Computed properties of SrHfRu6Si4 (P6/mmm)

The starting structure is that of LaRu3Si2 (P6/mmm), with La replaced by equal parts of Sr and Hf in one ordered arrangement.

Method
We optimised the atoms and lattice with plane-wave PBEsol in GPAW, keeping the symmetry. For comparison we relaxed it with the machine-learned potential SevenNet-0.

Computing times, on virtual CPUs of a shared server
Method | k-points | One run
PBEsol (GPAW) | 7×7×5 | 2.1 min on 4 CPUs
revTPSS (VASP) | 7×7×5 | not given
SevenNet-0 | n/a | under 1 s on 1 CPU
One run is the wall time to compute the 12-atom cell from scratch, at fixed geometry with those k-points, plus any analysis of its bands, orbitals and charges, which differs between methods.

A machine-learned potential finds that this structure, once disturbed, distorts and gains at least 32 meV per atom. The density of states is a broadened average over interpolated bands, and can be 20% or more from the value at the Fermi level itself.

Properties
Property | Method and value
Formation energy (eV/atom) | PBEsol gives −0.426, SevenNet-0 gives −0.507
Volume per atom (Å³) | PBEsol gives 15.72, SevenNet-0 gives 16.14
Density of states within 0.4 eV of E_F (states/eV per atom) | PBEsol gives 0.84

It has no band gap in PBEsol, and the states at the Fermi level are mainly Ru d.

Stability
At 0 K, SevenNet-0 finds it unstable, with imaginary vibration at the zone centre (down to 118i cm⁻¹).

Structure
The crystal is hexagonal (P6/mmm). Its primitive cell in fractional coordinates:
a, b, c = 5.474, 5.474, 7.268 Å; α, β, γ = 90°, 90°, 120°
Si 0.3333 0.6667 0
Si 0.6667 0.3333 0
Si 0.3333 0.6667 0.5
Si 0.6667 0.3333 0.5
Sr 0 0 0
Ru 0 0.5 0.256
Ru 0.5 0.5 0.256
Ru 0.5 0 0.256
Ru 0 0.5 0.744
Ru 0.5 0.5 0.744
Ru 0.5 0 0.744
Hf 0 0 0.5